Relaxed structures: SrMg3

Biaxial strain was applied to SrMg3 in the (0001) plane. Positive strain is tensile. Indices refer to the conventional cell of the ordered crystal (P63/mmc). The atoms and the rest of the lattice relaxed, so that the only stress is the imposed one.

SrMg3 (P63/mmc), relaxed in r2SCAN (VASP):
{"group": "P6_3/mmc", "cell": {"a": 7.25, "c": 5.29}, "sites": [["Mg", "6h", 0.1469, 0.2939, 0.25], ["Sr", "2d", "1/3", "2/3", 0.75]]}

SrMg3 (P63/mmc), relaxed in PBEsol (SIESTA):
{"group": "P6_3/mmc", "cell": {"a": 7.132, "c": 5.293}, "sites": [["Mg", "6h", 0.1504, 0.3009, 0.25], ["Sr", "2d", "1/3", "2/3", 0.75]]}

SrMg3 (P63/mmc), +0.75% biaxial strain in the (0001) plane, relaxed in r2SCAN (VASP):
{"group": "P6_3/mmc", "cell": {"a": 7.304, "c": 5.267}, "sites": [["Mg", "6h", 0.1458, 0.2916, 0.25], ["Sr", "2d", "1/3", "2/3", 0.75]]}

SrMg3 (P63/mmc), +0.75% biaxial strain in the (0001) plane, relaxed in PBE (VASP):
{"group": "P6_3/mmc", "cell": {"a": 7.247, "c": 5.341}, "sites": [["Mg", "6h", 0.1485, 0.2969, 0.25], ["Sr", "2d", "1/3", "2/3", 0.75]]}

SrMg3 (P63/mmc), +0.75% biaxial strain in the (0001) plane, relaxed in PBEsol (SIESTA):
{"group": "P6_3/mmc", "cell": {"a": 7.185, "c": 5.267}, "sites": [["Mg", "6h", 0.1494, 0.2989, 0.25], ["Sr", "2d", "1/3", "2/3", 0.75]]}

SrMg3 (P63/mmc), +1.5% biaxial strain in the (0001) plane, relaxed in r2SCAN (VASP):
{"group": "P6_3/mmc", "cell": {"a": 7.359, "c": 5.247}, "sites": [["Mg", "6h", 0.1447, 0.2895, 0.25], ["Sr", "2d", "1/3", "2/3", 0.75]]}

SrMg3 (P63/mmc), +1.5% biaxial strain in the (0001) plane, relaxed in PBE (VASP):
{"group": "P6_3/mmc", "cell": {"a": 7.301, "c": 5.307}, "sites": [["Mg", "6h", 0.1474, 0.2948, 0.25], ["Sr", "2d", "1/3", "2/3", 0.75]]}

SrMg3 (P63/mmc), +1.5% biaxial strain in the (0001) plane, relaxed in PBEsol (SIESTA):
{"group": "P6_3/mmc", "cell": {"a": 7.239, "c": 5.242}, "sites": [["Mg", "6h", 0.1486, 0.2972, 0.25], ["Sr", "2d", "1/3", "2/3", 0.75]]}

SrMg3 (P63/mmc), +2.25% biaxial strain in the (0001) plane, relaxed in r2SCAN (VASP):
{"group": "P6_3/mmc", "cell": {"a": 7.413, "c": 5.227}, "sites": [["Mg", "6h", 0.1437, 0.2874, 0.25], ["Sr", "2d", "1/3", "2/3", 0.75]]}

SrMg3 (P63/mmc), +2.25% biaxial strain in the (0001) plane, relaxed in PBE (VASP):
{"group": "P6_3/mmc", "cell": {"a": 7.355, "c": 5.278}, "sites": [["Mg", "6h", 0.1464, 0.2928, 0.25], ["Sr", "2d", "1/3", "2/3", 0.75]]}

SrMg3 (P63/mmc), +2.25% biaxial strain in the (0001) plane, relaxed in PBEsol (SIESTA):
{"group": "P6_3/mmc", "cell": {"a": 7.292, "c": 5.218}, "sites": [["Mg", "6h", 0.1478, 0.2955, 0.25], ["Sr", "2d", "1/3", "2/3", 0.75]]}

SrMg3 (P63/mmc), +2.25% biaxial strain in the (0001) plane, other dimensions held, relaxed in r2SCAN (VASP):
{"group": "P6_3/mmc", "cell": {"a": 7.413, "c": 5.29}, "sites": [["Mg", "6h", 0.1441, 0.2882, 0.25], ["Sr", "2d", "1/3", "2/3", 0.75]]}

SrMg3 (P63/mmc), +2.25% biaxial strain in the (0001) plane, other dimensions held, relaxed in PBE (VASP):
{"group": "P6_3/mmc", "cell": {"a": 7.355, "c": 5.374}, "sites": [["Mg", "6h", 0.1468, 0.2935, 0.25], ["Sr", "2d", "1/3", "2/3", 0.75]]}

SrMg3 (P63/mmc), +2.25% biaxial strain in the (0001) plane, other dimensions held, relaxed in PBEsol (SIESTA):
{"group": "P6_3/mmc", "cell": {"a": 7.292, "c": 5.293}, "sites": [["Mg", "6h", 0.1481, 0.2962, 0.25], ["Sr", "2d", "1/3", "2/3", 0.75]]}
